Tetragonal CaPbHf2O6 from first principles

This crystal was modelled from SrPbTi2O6 (I-42m; itself made from SrTiO3 by substitution) by replacing Sr by Ca, then replacing Ti by Hf.

We optimised the atoms and lattice with plane-wave PBE in VASP, keeping the symmetry. For comparison we relaxed it with the machine-learned potential SevenNet-l3i5+D3(BJ).

Computing times, on virtual CPUs of a shared server
Method | k-points | One run
PBE (VASP) | 6×6×6 | 4.7 min on 1 CPU
SevenNet-l3i5+D3(BJ) | n/a | 1.2 s on 1 CPU
One run is the wall time to compute the 10-atom cell from scratch, at fixed geometry with those k-points, plus any analysis of its bands, orbitals and charges, which differs between methods.

A machine-learned potential finds that this structure, once disturbed, distorts and gains at least 22 meV per atom. Spin-orbit coupling is left out of the properties listed below, though the crystal holds Pb.

The crystal is tetragonal (I-42m). Its primitive cell in fractional coordinates:
a, b, c = 5.801, 5.801, 5.801 Å; α, β, γ = 120.91°, 120.91°, 88.43°
O 0.5474 0.5474 0.6254
O 0.078 0.4526 0
O 0.4526 0.078 0
O 0.922 0.922 0.3746
O 0.5 0 0.5
O 0 0.5 0.5
Hf 0.75 0.25 0.5
Hf 0.25 0.75 0.5
Ca 0.5 0.5 0
Pb 0 0 0

Ca has 8 O at 2.47 to 2.86 Å.

Property | PBE | SevenNet-l3i5+D3(BJ)
Band gap (eV) | 3.40 | n/a
Formation energy (eV/atom) | −2.970 | −3.036
Volume per atom (Å³) | 13.61 | 13.38
Harmonic-mean hole mass (m_e) | 1.42 | n/a

In PBE the gap is direct; the valence edge is mainly O p; the conduction edge is mainly Pb p.

At 0 K, SevenNet-l3i5+D3(BJ) finds it unstable, with imaginary vibration at the zone centre (down to 128i cm⁻¹).